Relaxed structures: Ni2GeSi

Shear strain was applied to Ni2GeSi between [010] and [001]. The strain is the decrease of the right angle between them, in hundredths of a radian. Indices refer to the conventional cell of the ordered crystal (Pmc21). Only the atoms relaxed in the strained cells.

Ni2GeSi (Pmc21), +2.25% shear strain between [010] and [001], relaxed in PBE (VASP):
{"group": "Pm", "cell": {"a": 5.251, "b": 3.451, "c": 5.733, "beta": 91.29}, "sites": [["Ge", "1a", 0.1816, 0, 0.6641], ["Ge", "1a", 0.6833, 0, 0.3371], ["Ni", "1a", 0.0088, 0, 0.058], ["Ni", "1a", 0.51, 0, 0.9432], ["Ni", "1b", 0.4949, 0.5, 0.5631], ["Ni", "1b", 0.9965, 0.5, 0.434], ["Si", "1b", 0.312, 0.5, 0.161], ["Si", "1b", 0.8129, 0.5, 0.8394]]}

Ni2GeSi (Pmc21), +4.5% shear strain between [010] and [001], relaxed in PBE (VASP):
{"group": "Pm", "cell": {"a": 5.252, "b": 3.451, "c": 5.734, "beta": 92.58}, "sites": [["Ge", "1a", 0.1804, 0, 0.6645], ["Ge", "1a", 0.6838, 0, 0.3381], ["Ni", "1a", 0.0085, 0, 0.0587], ["Ni", "1a", 0.5108, 0, 0.9436], ["Ni", "1b", 0.4941, 0.5, 0.562], ["Ni", "1b", 0.9973, 0.5, 0.4321], ["Si", "1b", 0.3118, 0.5, 0.1608], ["Si", "1b", 0.8135, 0.5, 0.8401]]}

Ni2GeSi (Pmc21), +6.75% shear strain between [010] and [001], relaxed in PBE (VASP):
{"group": "Pm", "cell": {"a": 5.254, "b": 3.451, "c": 5.736, "beta": 93.87}, "sites": [["Ge", "1a", 0.1788, 0, 0.6646], ["Ge", "1a", 0.6841, 0, 0.3394], ["Ni", "1a", 0.0083, 0, 0.0594], ["Ni", "1a", 0.5117, 0, 0.944], ["Ni", "1b", 0.4932, 0.5, 0.5613], ["Ni", "1b", 0.9982, 0.5, 0.4297], ["Si", "1b", 0.3117, 0.5, 0.1603], ["Si", "1b", 0.814, 0.5, 0.8412]]}
